Relaxed structures: In2AlSb3

One point defect at a time was put into In2AlSb3: In vacancy (site 1 of 4); Al interstitial. The perfect cell has 36 atoms. Its lattice was held, and the atoms relaxed.

A neutral In vacancy (site 1 of 4) in In2AlSb3 (P3m1), 36-atom cell, spin-polarized, relaxed in PBE (VASP):
{"group": "P31m", "cell": {"a": 7.96, "c": 22.548}, "sites": [["Al", "3c", 0, 0.3296, 0.8318], ["Al", "3c", 0, 0.6653, 0.9913], ["In", "1a", 0, 0, 0.157], ["In", "2b", "1/3", "2/3", 0.1575], ["In", "2b", "1/3", "2/3", 0.6815], ["In", "3c", 0, 0.3337, 0.3323], ["In", "3c", 0, 0.6795, 0.5083], ["Sb", "1a", 0, 0, 0.028], ["Sb", "1a", 0, 0, 0.5658], ["Sb", "2b", "1/3", "2/3", 0.0291], ["Sb", "2b", "1/3", "2/3", 0.5508], ["Sb", "3c", 0, 0.2796, 0.712], ["Sb", "3c", 0, 0.3334, 0.2039], ["Sb", "3c", 0, 0.6643, 0.8705], ["Sb", "3c", 0, 0.6679, 0.379]]}

A neutral Al interstitial in In2AlSb3 (P3m1), 36-atom cell, relaxed in PBE (VASP):
37
Lattice="6.8932 3.9798 0 6.8932 -3.9798 0 0 0 -22.5481" pbc="T T T"
Al 4.588 0.074 -22.459
Al 9.32 0.075 -22.459
Al 6.954 3.936 -22.459
Al 6.954 -1.292 -21.564
Sb 0.061 -0.011 -19.714
Sb 4.617 0.058 -19.714
Sb 9.292 0.058 -19.714
Al 2.359 -1.291 -18.909
Al 6.954 -1.291 -18.871
Al 4.657 2.688 -18.909
Sb 2.36 -1.29 -16.226
Sb 6.956 -1.29 -16.188
Sb 4.658 2.689 -16.226
In 4.652 -2.621 -15.209
In 2.367 1.359 -15.207
In 6.956 1.37 -15.207
Sb 4.66 -2.616 -12.355
Sb 9.252 -2.616 -12.354
Sb 6.956 1.361 -12.354
In 0.063 0.033 -11.355
In 4.655 0.038 -11.355
In 9.257 0.038 -11.354
Sb 0.062 0.029 -8.494
Sb 4.651 0.039 -8.494
Sb 9.261 0.041 -8.494
In 2.36 -1.29 -7.483
In 6.957 -1.29 -7.519
In 4.658 2.688 -7.483
Sb 6.956 -1.29 -4.66
Sb 2.36 -1.29 -4.614
Sb 4.658 2.689 -4.614
In 4.673 -2.609 -3.649
In 9.239 -2.609 -3.647
In 6.956 1.346 -3.647
Sb 4.697 -2.595 -0.749
Sb 9.212 -2.595 -0.748
Sb 6.954 1.315 -0.748
